Relaxed structures: La3Ru2Cu4

Films of La3Ru2Cu4 with (010) faces were cut to different thicknesses. Each has the bulk's composition, and bare surfaces. Indices refer to the conventional cell of the ordered crystal (C2/m). The in-plane lattice was held at the bulk's, and all atoms relaxed.

The (010) surface of La3Ru2Cu4 (C2/m), 4.2 Å film, relaxed in r2SCAN:
18
Lattice="8.2995 0.1025 0 -2.7852 10.6254 0 0 0 15.0924" pbc="T T F"
Cu 3.695 4.658 5.554
Cu 1.819 6.07 5.554
La -1.393 5.313 5.668
Cu -0.279 1.627 7.039
Cu 5.793 9.101 7.039
La 5.076 1.714 7.291
La 0.438 9.014 7.291
Ru 5.031 5 7.533
Ru 0.483 5.728 7.533
Ru 1.876 0.416 7.56
Ru 3.638 10.312 7.56
La 1.831 3.701 7.802
La 3.684 7.027 7.802
Cu 7.186 3.788 8.053
Cu -1.671 6.94 8.053
La 0 0 9.425
Cu 3.211 0.757 9.538
Cu 2.303 9.97 9.538

The (010) surface of La3Ru2Cu4 (C2/m), 4.2 Å film, relaxed in PBEsol:
18
Lattice="8.2526 0.0002 0 -2.8976 10.4081 0 0 0 15.0924" pbc="T T F"
Cu 3.632 4.528 5.488
Cu 1.723 5.88 5.488
La -1.449 5.204 5.68
Cu -0.331 1.555 7.027
Cu 5.686 8.853 7.027
La 4.992 1.641 7.36
La 0.363 8.768 7.36
Ru 4.917 4.726 7.505
Ru 0.438 5.683 7.505
Ru 1.887 0.479 7.587
Ru 3.468 9.93 7.587
La 1.812 3.563 7.732
La 3.543 6.845 7.732
Cu 7.135 3.649 8.066
Cu -1.78 6.76 8.066
La 0 0 9.413
Cu 3.172 0.676 9.604
Cu 2.183 9.732 9.604

The (010) surface of La3Ru2Cu4 (C2/m), 6.3 Å film, relaxed in r2SCAN:
27
Lattice="8.2995 0.1025 0 -2.7852 10.6254 0 0 0 17.1848" pbc="T T F"
Ru 2.669 1.758 6.425
La 4.945 1.774 6.409
La 0.569 8.954 6.409
Ru 2.845 8.969 6.425
Cu 3.645 4.559 6.528
Cu 1.869 6.169 6.528
Cu 0.117 2.155 6.608
Cu 5.397 8.573 6.608
La -1.393 5.313 6.88
La 0 0 8.592
Cu 3.005 0.593 8.592
Cu 7.04 2.8 8.592
La 1.901 3.541 8.592
Ru 5.111 4.458 8.592
Ru 0.403 6.27 8.592
La 3.613 7.186 8.592
Cu -1.525 7.927 8.592
Cu 2.509 10.134 8.592
La -1.393 5.313 10.305
Cu 0.117 2.155 10.577
Cu 5.397 8.573 10.577
Cu 3.645 4.559 10.657
Cu 1.869 6.169 10.657
Ru 2.669 1.758 10.76
La 4.945 1.774 10.776
La 0.569 8.954 10.776
Ru 2.845 8.969 10.76

The (010) surface of La3Ru2Cu4 (C2/m), 6.3 Å film, relaxed in PBEsol:
27
Lattice="8.2526 0.0002 0 -2.8976 10.4081 0 0 0 17.1848" pbc="T T F"
Ru 2.626 1.68 6.442
La 4.926 1.671 6.445
La 0.428 8.737 6.445
Ru 2.729 8.728 6.442
Cu 3.539 4.365 6.522
Cu 1.816 6.043 6.522
Cu 0.089 2.108 6.597
Cu 5.266 8.301 6.597
La -1.449 5.204 6.884
La 0 0 8.592
Cu 2.985 0.536 8.592
Cu 6.977 2.652 8.592
La 1.814 3.447 8.592
Ru 5.008 4.27 8.592
Ru 0.347 6.138 8.592
La 3.541 6.961 8.592
Cu -1.622 7.757 8.592
Cu 2.37 9.872 8.592
La -1.449 5.204 10.301
Cu 0.089 2.108 10.588
Cu 5.266 8.301 10.588
Ru 2.626 1.68 10.743
La 4.926 1.671 10.74
Cu 3.539 4.365 10.662
Cu 1.816 6.043 10.662
La 0.428 8.737 10.74
Ru 2.729 8.728 10.743

The (010) surface of La3Ru2Cu4 (C2/m), 8.4 Å film, relaxed in r2SCAN:
36
Lattice="8.2995 0.1025 0 -2.7852 10.6254 0 0 0 19.2772" pbc="T T F"
Cu 3.77 4.844 6.044
Cu 1.745 5.884 6.044
La -1.393 5.313 6.492
La 4.554 1.739 6.604
La 0.961 8.989 6.604
Cu 7.845 1.234 6.706
Cu -2.331 9.494 6.706
Ru 2.27 1.108 6.927
Ru 3.244 9.62 6.927
Ru 5.077 4.332 7.992
Ru 0.437 6.396 7.992
La 1.763 3.39 8.192
La 3.751 7.338 8.192
Cu 6.994 2.777 8.473
Cu -1.48 7.951 8.473
Cu 3.057 0.546 9.207
Cu 2.457 10.182 9.207
La 0 0 9.263
La -1.393 5.313 10.014
Cu 3.849 4.87 10.071
Cu 1.665 5.858 10.071
Cu -0.087 2.638 10.805
Cu 5.601 8.09 10.805
La 5.144 2.025 11.086
La 0.37 8.703 11.086
Ru 1.829 1.084 11.286
Ru 3.685 9.644 11.286
Ru 4.637 4.307 12.35
Ru 0.877 6.421 12.35
Cu -0.939 4.182 12.571
Cu 6.453 6.546 12.571
La 2.353 3.677 12.674
La 3.161 7.051 12.674
La 0 0 12.785
Cu 3.137 0.572 13.233
Cu 2.377 10.156 13.233

The (010) surface of La3Ru2Cu4 (C2/m), 8.4 Å film, relaxed in PBEsol:
36
Lattice="8.2526 0.0002 0 -2.8976 10.4081 0 0 0 19.2772" pbc="T T F"
Cu 3.687 4.679 6.09
Cu 1.668 5.729 6.09
La -1.449 5.204 6.534
La 4.539 1.652 6.633
La 0.816 8.756 6.633
Cu 7.779 1.124 6.7
Cu -2.424 9.284 6.7
Ru 2.21 1.02 6.922
Ru 3.145 9.389 6.922
Ru 4.981 4.147 8.045
Ru 0.374 6.261 8.045
La 1.73 3.287 8.21
La 3.625 7.122 8.21
Cu 6.92 2.614 8.492
Cu -1.565 7.795 8.492
La 0 0 9.237
Cu 3.03 0.468 9.169
Cu 2.325 9.94 9.169
La -1.449 5.204 10.04
Cu 3.774 4.736 10.108
Cu 1.581 5.672 10.108
Cu -0.117 2.591 10.785
Cu 5.471 7.818 10.785
La 5.074 1.917 11.067
La 0.281 8.491 11.067
Ru 1.823 1.057 11.232
Ru 3.532 9.351 11.232
Ru 4.594 4.184 12.355
Ru 0.761 6.224 12.355
La 2.265 3.552 12.644
Cu -0.975 4.08 12.577
Cu 6.33 6.328 12.577
La 3.09 6.856 12.644
La 0 0 12.743
Cu 3.116 0.525 13.187
Cu 2.238 9.883 13.187
